Crystal record: TmCoAl (Amm2)

The starting structure is Materials Project mp-1216791.

Method
VASP relaxed the atoms and the lattice in PBE, with PBE PAW potentials (Al, Co, Tm_3), a 520 eV cutoff, Gaussian smearing of 0.1 eV and 3×6×6 k-points along the computed cell's own vectors. The spins are collinear and spin–orbit coupling is left out, so no moment has an orbital part. An atom's moment is the part within a sphere round it, so the atoms' moments needn't add up to the cell's. In a test, a search of spin orders like the one below ended with antiparallel spins for three in four known antiferromagnets, and with parallel ones for seven in eight ferromagnets.

Computing times, on virtual CPUs of a shared Intel Xeon server
Method | k-points | Work | Runs | Total CPU time
PBE (VASP) | 3×6×6 | 1 cell of 12 atoms, relaxed | 6 | 13 h
A total includes any relaxation, mostly from another method's geometry, and further runs for band edges, spin states, other properties or references, whose cells and meshes can differ.

The 4f electrons of Tm are frozen in the core, as in Tm³⁺, so no computed moment includes theirs. By Hund's rules the free ion has 7 μB, from spin and orbit together, and a crystal's field can lower that. The PBE formation energy is against the pure elements, each relaxed by the same method, and has no fitted corrections. In a test on known compounds, such values lay typically 0.05 eV per atom from measured enthalpies, and over 0.18 in one case of ten. It doesn't show whether the crystal is stable against other compounds.

Structure
The crystal is orthorhombic, Amm2 (No. 38), with a = 8.366 Å, b = 5.339 Å, c = 9.128 Å. These and the sites are of the conventional cell, and the computed one has 12 atoms.

Element | Site | Position | Spin moment in PBE, without the 4f electrons of Tm (μB)
Al | 4c | 0.2739, 0, 0.9966 | 0.00
Al | 4d | 0, 0.2521, 0.0868 | 0.00
Co | 2a | 0, 0, 0.8338 | 0.06
Co | 4e | 1/2, 0.2321, 0.4071 | 0.33
Co | 2b | 1/2, 0, 0.1746 | 0.49
Tm | 4c | 0.2021, 0, 0.3342 | −0.02
Tm | 4c | 0.3249, 0, 0.6710 | −0.07

Results
Property | Method and value
Net spin moment of the 12-atom cell, without the 4f electrons of Tm | PBE gives 1.02 μB
Formation energy | PBE gives −0.407 eV/atom
Volume | PBE gives 16.99 Å³ per atom

In PBE the state given has parallel spins, and no gap or one of under 0.1 eV. Its spins started with sizes of 2.5 μB on Co. The crystal was first relaxed from a start with parallel spins, and two other patterns of signs were then tried at that geometry. The first state is the one given. The nearest other had no atom with a moment of 0.1 μB or more, with a net moment of 0.00 μB for this cell, and lay within 1 meV per atom of Co of it, above or below. So small a difference leaves the true order open. The relaxation kept the symmetry of the atoms and their starting spins. Any distortions of under 0.02 Å were then averaged out.